Relaxed structures: Zr4Sn2CN

One point defect at a time was put into Zr4Sn2CN: Sn-on-Zr antisite (next to 3 C); Zr vacancy (next to 3 N). The perfect cell has 32 atoms. Its lattice was held, and the atoms relaxed.

Zr4Sn2CN (P-3m1), relaxed in r2SCAN+SOC:
{"group": "P-3m1", "cell": {"a": 3.341, "c": 14.622}, "sites": [["C", "1a", 0, 0, 0], ["N", "1b", 0, 0, 0.5], ["Sn", "2d", "1/3", "2/3", 0.7487], ["Zr", "2d", "1/3", "2/3", 0.0861], ["Zr", "2d", "1/3", "2/3", 0.4151]]}

A neutral Sn-on-Zr antisite (next to 3 C) in Zr4Sn2CN (P-3m1), 32-atom cell, relaxed in r2SCAN:
{"group": "P3m1", "cell": {"a": 6.681, "c": 14.63}, "sites": [["C", "1b", "1/3", "2/3", 0.9997], ["C", "3d", 0.3404, 0.1702, 0.9952], ["N", "1b", "1/3", "2/3", 0.5016], ["N", "3d", 0.3326, 0.1663, 0.5011], ["Sn", "1a", 0, 0, 0.0824], ["Sn", "1a", 0, 0, 0.7484], ["Sn", "1c", "2/3", "1/3", 0.2503], ["Sn", "3d", 0.0003, 0.5001, 0.7482], ["Sn", "3d", 0.1694, 0.3387, 0.2554], ["Zr", "1a", 0, 0, 0.4144], ["Zr", "1c", "2/3", "1/3", 0.5868], ["Zr", "1c", "2/3", "1/3", 0.9106], ["Zr", "3d", 0.0007, 0.5004, 0.0854], ["Zr", "3d", 0.1664, 0.3328, 0.5856], ["Zr", "3d", 0.1671, 0.3342, 0.9121], ["Zr", "3d", 0.5, 0.0001, 0.4188]]}

A neutral Sn-on-Zr antisite (next to 3 C) in Zr4Sn2CN (P-3m1), 32-atom cell, relaxed in PBEsol:
{"group": "P3m1", "cell": {"a": 6.61, "c": 14.56}, "sites": [["C", "1b", "1/3", "2/3", 0.9995], ["C", "3d", 0.3404, 0.1702, 0.9953], ["N", "1b", "1/3", "2/3", 0.5016], ["N", "3d", 0.3327, 0.1663, 0.5013], ["Sn", "1a", 0, 0, 0.0828], ["Sn", "1a", 0, 0, 0.7485], ["Sn", "1c", "2/3", "1/3", 0.2503], ["Sn", "3d", 0.0003, 0.5001, 0.7483], ["Sn", "3d", 0.1692, 0.3384, 0.2553], ["Zr", "1a", 0, 0, 0.415], ["Zr", "1c", "2/3", "1/3", 0.5867], ["Zr", "1c", "2/3", "1/3", 0.9107], ["Zr", "3d", 0.0006, 0.5003, 0.0853], ["Zr", "3d", 0.1664, 0.3328, 0.5856], ["Zr", "3d", 0.1672, 0.3344, 0.912], ["Zr", "3d", 0.5002, 0.0005, 0.4187]]}

A neutral Sn-on-Zr antisite (next to 3 C) in Zr4Sn2CN (P-3m1), 32-atom cell, relaxed in r2SCAN+SOC:
{"group": "P3m1", "cell": {"a": 6.682, "c": 14.622}, "sites": [["C", "1b", "1/3", "2/3", 0.9997], ["C", "3d", 0.3404, 0.1702, 0.9952], ["N", "1b", "1/3", "2/3", 0.5016], ["N", "3d", 0.3326, 0.1663, 0.5011], ["Sn", "1a", 0, 0, 0.0824], ["Sn", "1a", 0, 0, 0.7484], ["Sn", "1c", "2/3", "1/3", 0.2503], ["Sn", "3d", 0.0003, 0.5001, 0.7482], ["Sn", "3d", 0.1694, 0.3388, 0.2555], ["Zr", "1a", 0, 0, 0.4145], ["Zr", "1c", "2/3", "1/3", 0.5868], ["Zr", "1c", "2/3", "1/3", 0.9106], ["Zr", "3d", 0.0008, 0.5004, 0.0854], ["Zr", "3d", 0.1664, 0.3328, 0.5857], ["Zr", "3d", 0.1671, 0.3342, 0.9121], ["Zr", "3d", 0.5, 0.0001, 0.4188]]}

A neutral Zr vacancy (next to 3 N) in Zr4Sn2CN (P-3m1), 32-atom cell, relaxed in r2SCAN:
{"group": "P3m1", "cell": {"a": 6.681, "c": 14.63}, "sites": [["C", "1b", "1/3", "2/3", 0.9993], ["C", "3d", 0.3345, 0.1672, 0.0001], ["N", "1b", "1/3", "2/3", 0.4949], ["N", "3d", 0.3492, 0.1746, 0.5025], ["Sn", "1a", 0, 0, 0.7464], ["Sn", "1c", "2/3", "1/3", 0.254], ["Sn", "3d", 0.0063, 0.5032, 0.747], ["Sn", "3d", 0.1627, 0.3255, 0.2544], ["Zr", "1a", 0, 0, 0.0861], ["Zr", "1c", "2/3", "1/3", 0.5906], ["Zr", "1c", "2/3", "1/3", 0.9121], ["Zr", "3d", 0.0005, 0.5002, 0.0857], ["Zr", "3d", 0.163, 0.326, 0.5787], ["Zr", "3d", 0.1664, 0.3328, 0.9136], ["Zr", "3d", 0.5031, 0.0062, 0.4183]]}

A neutral Zr vacancy (next to 3 N) in Zr4Sn2CN (P-3m1), 32-atom cell, relaxed in PBEsol:
{"group": "P3m1", "cell": {"a": 6.61, "c": 14.56}, "sites": [["C", "1b", "1/3", "2/3", 0.9994], ["C", "3d", 0.3343, 0.1672, 0], ["N", "1b", "1/3", "2/3", 0.4957], ["N", "3d", 0.3463, 0.1731, 0.5019], ["Sn", "1a", 0, 0, 0.7463], ["Sn", "1c", "2/3", "1/3", 0.2538], ["Sn", "3d", 0.0055, 0.5028, 0.747], ["Sn", "3d", 0.1629, 0.3257, 0.2547], ["Zr", "1a", 0, 0, 0.0861], ["Zr", "1c", "2/3", "1/3", 0.59], ["Zr", "1c", "2/3", "1/3", 0.9121], ["Zr", "3d", 0.0004, 0.5002, 0.0859], ["Zr", "3d", 0.1636, 0.3271, 0.5788], ["Zr", "3d", 0.1665, 0.3329, 0.9133], ["Zr", "3d", 0.503, 0.0059, 0.4187]]}

A neutral Zr vacancy (next to 3 N) in Zr4Sn2CN (P-3m1), 32-atom cell, relaxed in r2SCAN+SOC:
{"group": "P3m1", "cell": {"a": 6.682, "c": 14.622}, "sites": [["C", "1b", "1/3", "2/3", 0.9993], ["C", "3d", 0.3345, 0.1672, 0.0001], ["N", "1b", "1/3", "2/3", 0.4949], ["N", "3d", 0.3492, 0.1746, 0.5026], ["Sn", "1a", 0, 0, 0.7464], ["Sn", "1c", "2/3", "1/3", 0.254], ["Sn", "3d", 0.0064, 0.5032, 0.747], ["Sn", "3d", 0.1627, 0.3255, 0.2544], ["Zr", "1a", 0, 0, 0.0861], ["Zr", "1c", "2/3", "1/3", 0.5907], ["Zr", "1c", "2/3", "1/3", 0.9121], ["Zr", "3d", 0.0005, 0.5002, 0.0857], ["Zr", "3d", 0.163, 0.326, 0.5787], ["Zr", "3d", 0.1664, 0.3328, 0.9136], ["Zr", "3d", 0.5031, 0.0062, 0.4183]]}
